SrCaNi4F12 (C2/m)

This crystal was built from SrNi2F6 (P-31m) by replacing 50% of the Sr by Ca in an ordered pattern.

r2SCAN: meta-GGA DFT (VASP), gave the structure
HSE06: hybrid DFT (VASP), at the r2SCAN geometry

Computing times, on virtual CPUs of a shared Intel Xeon server
Method | k-points | One run
r2SCAN (VASP) | 5×5×5 | not given
r2SCAN+rVV10 (VASP) | 5×5×5 | not given
TM (VASP) | 5×5×5 | not given
HSE06 (VASP) | 3×3×3 | not given
DD-RSH-CAM (VASP) | 3×3×3 | not given
PBEsol+DMFT (w2dynamics) | 8×6×6 | 18 min on 8 CPUs
One run is the wall time to compute the 18-atom cell from scratch, at fixed geometry with those k-points, plus any analysis of its bands, orbitals and charges, which differs between methods. One run of DD-RSH-CAM (VASP) leaves out the run for its permittivity. DMFT's k-points and times are for primitive cells, which can have fewer atoms, and one run covers its bands and all the iterations of its loop.

Bulk SrCaNi4F12 was computed with parallel spins. At its relaxed geometry under PBEsol, one antiparallel start ends within 15 meV per magnetic atom, so the true order is left open.

The crystal is monoclinic (C2/m). Its primitive cell in fractional coordinates:
a, b, c = 5.209, 7.272, 7.272 Å; α, β, γ = 76.75°, 111.02°, 111.02°
F 0.489 0.1393 0.1393
F 0.012 0.6435 0.6435
F 0.988 0.3565 0.3565
F 0.511 0.8607 0.8607
F 0.9655 0.317 0.9654
F 0.4572 0.825 0.4582
F 0.0345 0.683 0.0346
F 0.5428 0.175 0.5418
F 0.4572 0.4582 0.825
F 0.9655 0.9654 0.317
F 0.5428 0.5418 0.175
F 0.0345 0.0346 0.683
Ni 0.2524 0.5854 0.9187
Ni 0.7476 0.0813 0.4146
Ni 0.7476 0.4146 0.0813
Ni 0.2524 0.9187 0.5854
Ca 0 0 0
Sr 0.5 0.5 0.5

At 0 K, the machine-learned potential CHGNet 0.3.0+D3(BJ) finds no imaginary vibration in a supercell of 36 atoms. Its r2SCAN energy of mixing from SrNi2F6 and CaNi2F6 in the P-31m structure is +6 meV/atom.

Band gap (eV): r2SCAN gives 3.32, HSE06 gives 6.37
Formation energy (eV/atom): r2SCAN gives −2.911
Spin moment per atom (μB): r2SCAN gives 0.44, HSE06 gives 0.44
Volume per atom (Å³): r2SCAN gives 13.25

In r2SCAN the valence edge is mainly Ni d; the conduction edge is mainly Ni d. The hybrid DD-RSH-CAM in the program VASP disagrees on the band gap, giving 11.09 eV. PBEsol in the program GPAW disagrees on the band gap, giving 1.46 eV. Dynamical mean-field theory (PBEsol+DMFT in w2dynamics; U = 8.9 eV and J = 0.93 eV on Ni d; a static U of 12 eV on F p) describes the paramagnet at 600 K. Such results depend on U and J, and a gap is typically 0.6 eV off. The paramagnet is an insulator, whose states are 91% Ni d just below the gap and 96% just above. It has a gap of about 7.2 eV and unscreened d moments of up to 1.9 μB.